Relaxed structures: GeO2

Films of GeO2 with (001) faces were cut to different thicknesses. Each has the bulk's composition, and bare surfaces. The in-plane lattice was held at the bulk's, and all atoms relaxed.

The (001) surface of GeO2 (P42/mnm), 4.3 Å film, relaxed in r2SCAN (VASP):
9
Lattice="4.4139 0 0 0 4.4139 0 0 0 15.8869" pbc="T T F"
O 3.437 0.977 6.357
O 0.977 3.437 6.357
Ge 2.207 2.207 6.611
Ge 0 0 7.943
O 1.284 1.284 7.943
O 3.129 3.129 7.943
Ge 2.207 2.207 9.276
O 3.437 0.977 9.53
O 0.977 3.437 9.53

The (001) surface of GeO2 (P42/mnm), 5.8 Å film, relaxed in r2SCAN (VASP):
12
Lattice="4.4139 0 0 0 4.4139 0 0 0 17.3304" pbc="T T F"
O 3.31 1.103 5.805
O 1.103 3.31 5.805
Ge 0 0 6.685
Ge 2.207 2.207 6.685
O 1.103 1.103 7.564
O 3.31 3.31 7.564
O 3.31 1.103 9.766
O 1.103 3.31 9.766
Ge 0 0 10.645
Ge 2.207 2.207 10.645
O 1.103 1.103 11.525
O 3.31 3.31 11.525

The (001) surface of GeO2 (P42/mnm), 7.2 Å film, relaxed in r2SCAN (VASP):
15
Lattice="4.4139 0 0 0 4.4139 0 0 0 18.7739" pbc="T T F"
O 3.448 0.966 6.357
O 0.966 3.448 6.357
Ge 2.207 2.207 6.677
Ge 0 0 7.832
O 1.315 1.315 7.976
O 3.099 3.099 7.976
O 3.55 0.863 9.387
Ge 2.207 2.207 9.387
O 0.863 3.55 9.387
O 1.315 1.315 10.798
O 3.099 3.099 10.798
Ge 0 0 10.942
Ge 2.207 2.207 12.097
O 3.448 0.966 12.417
O 0.966 3.448 12.417
